Relaxed structures: BaO3

Hydrostatic pressure was applied to BaO3. The atoms and the lattice relaxed at each pressure.

BaO3 (Aea2), relaxed in PBE0+SOC (our DFT code):
{"group": "Aea2", "cell": {"a": 6.008, "b": 7.068, "c": 6.392}, "sites": [["Ba", "4a", 0, 0, 0.9951], ["O", "4a", 0, 0, 0.4744], ["O", "8b", 0.1013, 0.1387, 0.6052]]}

BaO3 (Aea2), relaxed in optB88-vdW (SIESTA):
{"group": "Aea2", "cell": {"a": 5.872, "b": 7.226, "c": 6.309}, "sites": [["Ba", "4a", 0, 0, 0.996], ["O", "4a", 0, 0, 0.4689], ["O", "8b", 0.0976, 0.1472, 0.6075]]}

BaO3 (Aea2), at 2.5 GPa, relaxed in r2SCAN (our DFT code):
{"group": "Aea2", "cell": {"a": 5.713, "b": 7.235, "c": 6.203}, "sites": [["Ba", "4a", 0, 0, 0.0023], ["O", "4a", 0, 0, 0.4683], ["O", "8b", 0.0863, 0.1464, 0.6047]]}

BaO3 (Aea2), at 2.5 GPa, relaxed in PBEsol (our DFT code):
{"group": "Aea2", "cell": {"a": 5.679, "b": 7.148, "c": 6.161}, "sites": [["Ba", "4a", 0, 0, 0.0009], ["O", "4a", 0, 0, 0.4685], ["O", "8b", 0.0897, 0.1467, 0.6052]]}

BaO3 (Aea2), at 2.5 GPa, relaxed in r2SCAN+D3(BJ) (our DFT code):
{"group": "Aea2", "cell": {"a": 5.676, "b": 7.234, "c": 6.175}, "sites": [["Ba", "4a", 0, 0, 0.0029], ["O", "4a", 0, 0, 0.4677], ["O", "8b", 0.0847, 0.1471, 0.6046]]}

BaO3 (Aea2), at 2.5 GPa, relaxed in HSE06 (our DFT code):
{"group": "Aea2", "cell": {"a": 5.824, "b": 7.11, "c": 6.248}, "sites": [["Ba", "4a", 0, 0, 0.9993], ["O", "4a", 0, 0, 0.4712], ["O", "8b", 0.0937, 0.1424, 0.6047]]}

BaO3 (Aea2), at 2.5 GPa, relaxed in PBE0+SOC (our DFT code):
{"group": "Aea2", "cell": {"a": 5.814, "b": 7.117, "c": 6.242}, "sites": [["Ba", "4a", 0, 0, 0.9996], ["O", "4a", 0, 0, 0.471], ["O", "8b", 0.0931, 0.1426, 0.6046]]}

BaO3 (Aea2), at 2.5 GPa, relaxed in optB88-vdW (SIESTA):
{"group": "Aea2", "cell": {"a": 5.734, "b": 7.24, "c": 6.194}, "sites": [["Ba", "4a", 0, 0, 0.9991], ["O", "4a", 0, 0, 0.4665], ["O", "8b", 0.0915, 0.1497, 0.6072]]}

BaO3 (Aea2), at 5 GPa, relaxed in r2SCAN (our DFT code):
{"group": "Aea2", "cell": {"a": 5.596, "b": 7.231, "c": 6.109}, "sites": [["Ba", "4a", 0, 0, 0.0044], ["O", "4a", 0, 0, 0.4664], ["O", "8b", 0.0807, 0.1486, 0.6045]]}

BaO3 (Aea2), at 5 GPa, relaxed in PBEsol (our DFT code):
{"group": "Aea2", "cell": {"a": 5.566, "b": 7.145, "c": 6.064}, "sites": [["Ba", "4a", 0, 0, 0.0032], ["O", "4a", 0, 0, 0.4666], ["O", "8b", 0.0845, 0.1489, 0.6051]]}

BaO3 (Aea2), at 5 GPa, relaxed in r2SCAN+D3(BJ) (our DFT code):
{"group": "Aea2", "cell": {"a": 5.565, "b": 7.228, "c": 6.085}, "sites": [["Ba", "4a", 0, 0, 0.0049], ["O", "4a", 0, 0, 0.466], ["O", "8b", 0.0792, 0.1491, 0.6045]]}

BaO3 (Aea2), at 5 GPa, relaxed in HSE06 (our DFT code):
{"group": "Aea2", "cell": {"a": 5.684, "b": 7.123, "c": 6.144}, "sites": [["Ba", "4a", 0, 0, 0.002], ["O", "4a", 0, 0, 0.4689], ["O", "8b", 0.0876, 0.1451, 0.6045]]}

BaO3 (Aea2), at 5 GPa, relaxed in PBE0+SOC (our DFT code):
{"group": "Aea2", "cell": {"a": 5.675, "b": 7.13, "c": 6.139}, "sites": [["Ba", "4a", 0, 0, 0.0023], ["O", "4a", 0, 0, 0.4688], ["O", "8b", 0.0869, 0.1452, 0.6044]]}

BaO3 (Aea2), at 5 GPa, relaxed in optB88-vdW (SIESTA):
{"group": "Aea2", "cell": {"a": 5.626, "b": 7.24, "c": 6.103}, "sites": [["Ba", "4a", 0, 0, 0.0013], ["O", "4a", 0, 0, 0.4646], ["O", "8b", 0.0863, 0.1517, 0.607]]}

BaO3 (Aea2), at 7.5 GPa, relaxed in r2SCAN (our DFT code):
{"group": "Aea2", "cell": {"a": 5.503, "b": 7.22, "c": 6.033}, "sites": [["Ba", "4a", 0, 0, 0.0059], ["O", "4a", 0, 0, 0.465], ["O", "8b", 0.0759, 0.1503, 0.6045]]}

BaO3 (Aea2), at 7.5 GPa, relaxed in PBEsol (our DFT code):
{"group": "Aea2", "cell": {"a": 5.474, "b": 7.135, "c": 5.986}, "sites": [["Ba", "4a", 0, 0, 0.0047], ["O", "4a", 0, 0, 0.4651], ["O", "8b", 0.0801, 0.1506, 0.605]]}

BaO3 (Aea2), at 7.5 GPa, relaxed in r2SCAN+D3(BJ) (our DFT code):
{"group": "Aea2", "cell": {"a": 5.475, "b": 7.214, "c": 6.012}, "sites": [["Ba", "4a", 0, 0, 0.0062], ["O", "4a", 0, 0, 0.4647], ["O", "8b", 0.0745, 0.1508, 0.6045]]}

BaO3 (Aea2), at 7.5 GPa, relaxed in HSE06 (our DFT code):
{"group": "Aea2", "cell": {"a": 5.573, "b": 7.124, "c": 6.062}, "sites": [["Ba", "4a", 0, 0, 0.0039], ["O", "4a", 0, 0, 0.4673], ["O", "8b", 0.0824, 0.1471, 0.6044]]}

BaO3 (Aea2), at 7.5 GPa, relaxed in PBE0+SOC (our DFT code):
{"group": "Aea2", "cell": {"a": 5.566, "b": 7.13, "c": 6.058}, "sites": [["Ba", "4a", 0, 0, 0.0042], ["O", "4a", 0, 0, 0.4671], ["O", "8b", 0.0817, 0.1472, 0.6043]]}

BaO3 (Aea2), at 7.5 GPa, relaxed in optB88-vdW (SIESTA):
{"group": "Aea2", "cell": {"a": 5.538, "b": 7.23, "c": 6.032}, "sites": [["Ba", "4a", 0, 0, 0.0026], ["O", "4a", 0, 0, 0.4633], ["O", "8b", 0.0821, 0.1533, 0.607]]}

BaO3 (Aea2), at 10 GPa, relaxed in r2SCAN (our DFT code):
{"group": "Aea2", "cell": {"a": 5.425, "b": 7.206, "c": 5.969}, "sites": [["Ba", "4a", 0, 0, 0.0071], ["O", "4a", 0, 0, 0.4639], ["O", "8b", 0.0717, 0.1517, 0.6045]]}

BaO3 (Aea2), at 10 GPa, relaxed in PBEsol (our DFT code):
{"group": "Aea2", "cell": {"a": 5.398, "b": 7.121, "c": 5.921}, "sites": [["Ba", "4a", 0, 0, 0.0059], ["O", "4a", 0, 0, 0.464], ["O", "8b", 0.0764, 0.1521, 0.605]]}

BaO3 (Aea2), at 10 GPa, relaxed in r2SCAN+D3(BJ) (our DFT code):
{"group": "Aea2", "cell": {"a": 5.4, "b": 7.2, "c": 5.949}, "sites": [["Ba", "4a", 0, 0, 0.0074], ["O", "4a", 0, 0, 0.4635], ["O", "8b", 0.0703, 0.1521, 0.6045]]}

BaO3 (Aea2), at 10 GPa, relaxed in HSE06 (our DFT code):
{"group": "Aea2", "cell": {"a": 5.482, "b": 7.118, "c": 5.994}, "sites": [["Ba", "4a", 0, 0, 0.0053], ["O", "4a", 0, 0, 0.4659], ["O", "8b", 0.0778, 0.1487, 0.6043]]}

BaO3 (Aea2), at 10 GPa, relaxed in PBE0+SOC (our DFT code):
{"group": "Aea2", "cell": {"a": 5.476, "b": 7.123, "c": 5.991}, "sites": [["Ba", "4a", 0, 0, 0.0056], ["O", "4a", 0, 0, 0.4658], ["O", "8b", 0.0771, 0.1488, 0.6043]]}

BaO3 (Aea2), at 10 GPa, relaxed in optB88-vdW (SIESTA):
{"group": "Aea2", "cell": {"a": 5.466, "b": 7.216, "c": 5.968}, "sites": [["Ba", "4a", 0, 0, 0.0038], ["O", "4a", 0, 0, 0.4622], ["O", "8b", 0.0786, 0.1546, 0.6069]]}
